Relaxed structures: FePdPt2

Shear strain was applied to FePdPt2 between [010] and [100]. The strain is the decrease of the right angle between them, in hundredths of a radian. Only the atoms relaxed in the strained cells.

FePdPt2 (Pmmm), spin-polarized, relaxed in PBEsol (VASP):
{"group": "Pmmm", "cell": {"a": 3.823, "b": 3.836, "c": 3.865}, "sites": [["Fe", "1a", 0, 0, 0], ["Pd", "1d", 0.5, 0, 0.5], ["Pt", "1f", 0.5, 0.5, 0], ["Pt", "1g", 0, 0.5, 0.5]]}

FePdPt2 (Pmmm), +0.75% shear strain between [010] and [100], spin-polarized, relaxed in PBEsol (VASP):
{"group": "P2/m", "cell": {"a": 3.823, "b": 3.865, "c": 3.836, "beta": 90.43}, "sites": [["Fe", "1a", 0, 0, 0], ["Pd", "1e", 0.5, 0.5, 0], ["Pt", "1f", 0, 0.5, 0.5], ["Pt", "1g", 0.5, 0, 0.5]]}

FePdPt2 (Pmmm), +1.5% shear strain between [010] and [100], spin-polarized, relaxed in PBEsol (VASP):
{"group": "P2/m", "cell": {"a": 3.823, "b": 3.865, "c": 3.836, "beta": 90.86}, "sites": [["Fe", "1a", 0, 0, 0], ["Pd", "1e", 0.5, 0.5, 0], ["Pt", "1f", 0, 0.5, 0.5], ["Pt", "1g", 0.5, 0, 0.5]]}

FePdPt2 (Pmmm), +2.25% shear strain between [010] and [100], spin-polarized, relaxed in PBEsol (VASP):
{"group": "P2/m", "cell": {"a": 3.824, "b": 3.865, "c": 3.836, "beta": 91.29}, "sites": [["Fe", "1a", 0, 0, 0], ["Pd", "1e", 0.5, 0.5, 0], ["Pt", "1f", 0, 0.5, 0.5], ["Pt", "1g", 0.5, 0, 0.5]]}
